Computed properties of PtAu4In (P-6m2)

PtAu4In was modelled from PdNi4In (P-6m2; itself made from Ni2In by substitution) by replacing Pd by Pt, then replacing Ni by Au.

Structure relaxed by PBEsol in the program VASP. Relaxed separately: the machine-learned potential MACE-MPA-0.

Computing times, on virtual CPUs of a shared Intel Xeon server
Method | k-points | One run
PBEsol (VASP) | 11×11×8 | 2.3 min on 1 CPU
r2SCAN (VASP) | 11×11×8 | 5.1 min on 2 CPUs
MACE-MPA-0 | n/a | under 1 s on 1 CPU
One run is the wall time to compute the 6-atom cell from scratch, at fixed geometry with those k-points, plus any analysis of its bands, orbitals and charges, which differs between methods.

A machine-learned potential finds that this structure, once disturbed, distorts and gains at least 82 meV per atom. The density of states is a broadened average over interpolated bands, and can be 20% or more from the value at the Fermi level itself.

The crystal is hexagonal (P-6m2). Its primitive cell in extended XYZ format, in Å:
6
Lattice="4.6488 0 0 -2.3244 4.026 0 0 0 5.5872" pbc="T T T"
Au 0 0 1.377
Au 0 0 4.21
Au 2.324 1.342 2.794
Au 0 2.684 0
Pt 2.324 1.342 0
In 0 2.684 2.794

Property | Method and value
Formation energy (eV/atom) | PBEsol gives −0.008, MACE-MPA-0 gives −0.008
Volume per atom (Å³) | PBEsol gives 17.43, MACE-MPA-0 gives 18.45
Density of states at E_F (states/eV per atom) | PBEsol gives 0.40

It has no band gap in PBEsol.

At 0 K, MACE-MPA-0 finds it unstable, with imaginary vibration at the zone centre (down to 39i cm⁻¹).